Relaxed structures: NaS

Biaxial strain was applied to NaS in the (0001) plane. Positive strain is tensile. The atoms and the rest of the lattice relaxed, so that the only stress is the imposed one.

NaS (P-62m), -2% biaxial strain in the (0001) plane, relaxed in PBE (VASP):
{"group": "P-62m", "cell": {"a": 7.517, "c": 5.428}, "sites": [["Na", "3f", 0, 0.3078, 0], ["Na", "3g", 0, 0.6413, 0.5], ["S", "2e", 0, 0, 0.3037], ["S", "4h", "1/3", "2/3", 0.1983]]}

NaS (P-62m), -1% biaxial strain in the (0001) plane, relaxed in PBE (VASP):
{"group": "P-62m", "cell": {"a": 7.594, "c": 5.404}, "sites": [["Na", "3f", 0, 0.3091, 0], ["Na", "3g", 0, 0.6426, 0.5], ["S", "2e", 0, 0, 0.3025], ["S", "4h", "1/3", "2/3", 0.1993]]}

NaS (P-62m), +1% biaxial strain in the (0001) plane, relaxed in PBE (VASP):
{"group": "P-62m", "cell": {"a": 7.748, "c": 5.365}, "sites": [["Na", "3f", 0, 0.3114, 0], ["Na", "3g", 0, 0.6448, 0.5], ["S", "2e", 0, 0, 0.3006], ["S", "4h", "1/3", "2/3", 0.2009]]}

NaS (P-62m), +2% biaxial strain in the (0001) plane, relaxed in PBE (VASP):
{"group": "P-62m", "cell": {"a": 7.824, "c": 5.351}, "sites": [["Na", "3f", 0, 0.312, 0], ["Na", "3g", 0, 0.6453, 0.5], ["S", "2e", 0, 0, 0.2998], ["S", "4h", "1/3", "2/3", 0.2015]]}

NaS (P-62m), +2% biaxial strain in the (0001) plane, other dimensions held, relaxed in PBE (VASP):
{"group": "P-62m", "cell": {"a": 7.824, "c": 5.383}, "sites": [["Na", "3f", 0, 0.3116, 0], ["Na", "3g", 0, 0.645, 0.5], ["S", "2e", 0, 0, 0.301], ["S", "4h", "1/3", "2/3", 0.2003]]}
